Relaxed structures: Sr2ZnTe2F2

In Sr2ZnTe2F2, every Te atom was replaced by S or Se. Each began in the structure of Sr2ZnTe2F2, and the atoms and the lattice relaxed within its symmetry.

Sr2ZnTe2F2 (P-4m2), relaxed in HSE06 (our DFT code):
{"group": "P-4m2", "cell": {"a": 4.237, "c": 9.44}, "sites": [["F", "1c", 0.5, 0.5, 0.5], ["F", "1d", 0, 0, 0.5], ["Sr", "2g", 0, 0.5, 0.3572], ["Te", "2g", 0, 0.5, 0.8272], ["Zn", "1a", 0, 0, 0]]}

Sr2ZnTe2F2 (P-4m2), relaxed in WC (Quantum ESPRESSO):
{"group": "P-4m2", "cell": {"a": 4.206, "c": 9.24}, "sites": [["F", "1c", 0.5, 0.5, 0.5], ["F", "1d", 0, 0, 0.5], ["Sr", "2g", 0, 0.5, 0.3563], ["Te", "2g", 0, 0.5, 0.826], ["Zn", "1a", 0, 0, 0]]}

Sr2ZnTe2F2 (P-4m2), relaxed in mBEEF (VASP):
{"group": "P-4m2", "cell": {"a": 4.266, "c": 9.477}, "sites": [["F", "1c", 0.5, 0.5, 0.5], ["F", "1d", 0, 0, 0.5], ["Sr", "2g", 0, 0.5, 0.3557], ["Te", "2g", 0, 0.5, 0.8297], ["Zn", "1a", 0, 0, 0]]}

Sr2ZnTe2F2 (P-4m2), relaxed in LDA (SIESTA):
{"group": "P-4m2", "cell": {"a": 4.151, "c": 9.002}, "sites": [["F", "1c", 0.5, 0.5, 0.5], ["F", "1d", 0, 0, 0.5], ["Sr", "2g", 0, 0.5, 0.3562], ["Te", "2g", 0, 0.5, 0.8234], ["Zn", "1a", 0, 0, 0]]}

Sr2ZnS2F2 (P-4m2), relaxed in PBEsol (our DFT code):
{"group": "P-4m2", "cell": {"a": 3.881, "c": 8.624}, "sites": [["F", "1c", 0.5, 0.5, 0.5], ["F", "1d", 0, 0, 0.5], ["S", "2g", 0, 0.5, 0.8409], ["Sr", "2g", 0, 0.5, 0.3301], ["Zn", "1a", 0, 0, 0]]}

Sr2ZnS2F2 (P-4m2), relaxed in r2SCAN (our DFT code):
{"group": "P-4m2", "cell": {"a": 3.911, "c": 8.719}, "sites": [["F", "1c", 0.5, 0.5, 0.5], ["F", "1d", 0, 0, 0.5], ["S", "2g", 0, 0.5, 0.8415], ["Sr", "2g", 0, 0.5, 0.331], ["Zn", "1a", 0, 0, 0]]}

Sr2ZnS2F2 (P-4m2), relaxed in mBEEF (VASP):
{"group": "P-4m2", "cell": {"a": 3.937, "c": 8.872}, "sites": [["F", "1c", 0.5, 0.5, 0.5], ["F", "1d", 0, 0, 0.5], ["S", "2g", 0, 0.5, 0.8422], ["Sr", "2g", 0, 0.5, 0.3313], ["Zn", "1a", 0, 0, 0]]}

Sr2ZnS2F2 (P-4m2), relaxed in LDA (SIESTA):
{"group": "P-4m2", "cell": {"a": 3.836, "c": 8.472}, "sites": [["F", "1c", 0.5, 0.5, 0.5], ["F", "1d", 0, 0, 0.5], ["S", "2g", 0, 0.5, 0.8388], ["Sr", "2g", 0, 0.5, 0.3301], ["Zn", "1a", 0, 0, 0]]}

Sr2ZnSe2F2 (P-4m2), relaxed in PBEsol (our DFT code):
{"group": "P-4m2", "cell": {"a": 4.0, "c": 8.846}, "sites": [["F", "1c", 0.5, 0.5, 0.5], ["F", "1d", 0, 0, 0.5], ["Se", "2g", 0, 0.5, 0.8341], ["Sr", "2g", 0, 0.5, 0.3396], ["Zn", "1a", 0, 0, 0]]}

Sr2ZnSe2F2 (P-4m2), relaxed in r2SCAN (our DFT code):
{"group": "P-4m2", "cell": {"a": 4.03, "c": 8.942}, "sites": [["F", "1c", 0.5, 0.5, 0.5], ["F", "1d", 0, 0, 0.5], ["Se", "2g", 0, 0.5, 0.8349], ["Sr", "2g", 0, 0.5, 0.3403], ["Zn", "1a", 0, 0, 0]]}

Sr2ZnSe2F2 (P-4m2), relaxed in WC (Quantum ESPRESSO):
{"group": "P-4m2", "cell": {"a": 4.002, "c": 8.84}, "sites": [["F", "1c", 0.5, 0.5, 0.5], ["F", "1d", 0, 0, 0.5], ["Se", "2g", 0, 0.5, 0.8338], ["Sr", "2g", 0, 0.5, 0.3396], ["Zn", "1a", 0, 0, 0]]}

Sr2ZnSe2F2 (P-4m2), relaxed in mBEEF (VASP):
{"group": "P-4m2", "cell": {"a": 4.062, "c": 9.056}, "sites": [["F", "1c", 0.5, 0.5, 0.5], ["F", "1d", 0, 0, 0.5], ["Se", "2g", 0, 0.5, 0.836], ["Sr", "2g", 0, 0.5, 0.3401], ["Zn", "1a", 0, 0, 0]]}

Sr2ZnSe2F2 (P-4m2), relaxed in LDA (SIESTA):
{"group": "P-4m2", "cell": {"a": 3.957, "c": 8.646}, "sites": [["F", "1c", 0.5, 0.5, 0.5], ["F", "1d", 0, 0, 0.5], ["Se", "2g", 0, 0.5, 0.8308], ["Sr", "2g", 0, 0.5, 0.3396], ["Zn", "1a", 0, 0, 0]]}

Sr2ZnSe2F2 (P-4m2), held on the lattice of Sr2ZnTe2F2, relaxed in HSE06 (our DFT code):
{"group": "P-4m2", "cell": {"a": 4.238, "c": 9.439}, "sites": [["F", "1c", 0.5, 0.5, 0.5], ["F", "1d", 0, 0, 0.5], ["Se", "2g", 0, 0.5, 0.837], ["Sr", "2g", 0, 0.5, 0.3479], ["Zn", "1a", 0, 0, 0]]}

Sr2ZnSe2F2 (P-4m2), held on the lattice of Sr2ZnTe2F2, relaxed in PBEsol (our DFT code):
{"group": "P-4m2", "cell": {"a": 4.201, "c": 9.238}, "sites": [["F", "1c", 0.5, 0.5, 0.5], ["F", "1d", 0, 0, 0.5], ["Se", "2g", 0, 0.5, 0.8369], ["Sr", "2g", 0, 0.5, 0.3465], ["Zn", "1a", 0, 0, 0]]}

Sr2ZnSe2F2 (P-4m2), held on the lattice of Sr2ZnTe2F2, relaxed in r2SCAN (our DFT code):
{"group": "P-4m2", "cell": {"a": 4.242, "c": 9.341}, "sites": [["F", "1c", 0.5, 0.5, 0.5], ["F", "1d", 0, 0, 0.5], ["Se", "2g", 0, 0.5, 0.8372], ["Sr", "2g", 0, 0.5, 0.3473], ["Zn", "1a", 0, 0, 0]]}

Sr2ZnSe2F2 (P-4m2), held on the lattice of Sr2ZnTe2F2, relaxed in mBEEF (VASP):
{"group": "P-4m2", "cell": {"a": 4.266, "c": 9.474}, "sites": [["F", "1c", 0.5, 0.5, 0.5], ["F", "1d", 0, 0, 0.5], ["Se", "2g", 0, 0.5, 0.8379], ["Sr", "2g", 0, 0.5, 0.3466], ["Zn", "1a", 0, 0, 0]]}

Sr2ZnSe2F2 (P-4m2), held on the lattice of Sr2ZnTe2F2, relaxed in LDA (SIESTA):
{"group": "P-4m2", "cell": {"a": 4.151, "c": 9.001}, "sites": [["F", "1c", 0.5, 0.5, 0.5], ["F", "1d", 0, 0, 0.5], ["Se", "2g", 0, 0.5, 0.8332], ["Sr", "2g", 0, 0.5, 0.347], ["Zn", "1a", 0, 0, 0]]}
